Orthorhombic SnNi2AuIn2 from first principles

This crystal was modelled from PdNi2AgIn2 (Cmmm; itself made from NiIn by substitution) by replacing Ag by Au, then replacing Pd by Sn.

Method
VASP relaxed the cell in r2SCAN, with PBE PAW potentials (Ni, In_d, Sn_d, Au), a 500 eV cutoff, Gaussian smearing of 0.1 eV. A copy was also relaxed with the machine-learned potential PET-OMat-S.

Computing times, on virtual CPUs of a shared Intel Xeon server
Method | k-points | One run
r2SCAN (VASP) | 8×8×9 | not given
TPSS (VASP) | 8×8×9 | not given
OFR2 (VASP) | 8×8×9 | not given
PET-OMat-S | n/a | under 1 s on 1 CPU
PBEsol+DMFT (w2dynamics) | 8×8×8 | 7.7 min on 8 CPUs
One run is the wall time to compute the 6-atom cell from scratch, at fixed geometry with those k-points, plus any analysis of its bands, orbitals and charges, which differs between methods. DMFT's k-points and times are for primitive cells, which can have fewer atoms, and one run covers its bands and all the iterations of its loop.

An atom moved by 1.0 Å as the cell relaxed, so its bonds may not be those that it was built with. The properties listed below are for a state with no moment on Ni. Optical values are for the mean permittivity over polarisations, from direct transitions, broadened by 0.1 eV or more, and lack excitons, local fields and phonons. They have a k-mesh of their own (14×14×14), which can leave them a few per cent off. Free electrons have Gaussian fillings of 0.2 eV here, and an assumed damping of 0.1 eV. In tests on known metals, the reflectance of orange or red light was typically 5 points off, but up to 30 in coloured ones such as copper and gold. In tests on known crystals, the index and extinction at 193 nm were typically 0.1 off, and at times 0.6. The density of states is a broadened average over interpolated bands, and can be 20% or more from the value at the Fermi level itself.

Structure
The crystal is orthorhombic, Cmmm (No. 65), with a = 5.733 Å, b = 8.832 Å, c = 4.448 Å. Its sites are Ni 4e (1/4, 1/4, 0); Sn 2a (0, 0, 0); Au 2b (0, 1/2, 0); In 4j (0, 0.298, 1/2).

Properties
Property | r2SCAN | PET-OMat-S
Formation energy (eV/atom) | −0.171 | −0.152
Volume per atom (Å³) | 18.77 | 19.30
Reflectance at 589 nm (%) | 50.6 | n/a
Refractive index at 589 nm | 2.70 | n/a
Extinction coefficient at 193 nm | 1.98 | n/a
Bulk modulus (GPa) | n/a | 93
Density of states at E_F (states/eV per atom) | 0.48 | n/a

It has no band gap in r2SCAN. Dynamical mean-field theory (PBEsol+DMFT in w2dynamics; U = 8.5 eV and J = 0.93 eV on Ni d) describes the paramagnet at 600 K. Such results depend on U and J. The paramagnet is a Fermi liquid. It has a mass enhancement of 1.2 and no large unscreened d moment.

Stability
At 0 K, PET-OMat-S finds no imaginary vibration in a supercell of 48 atoms.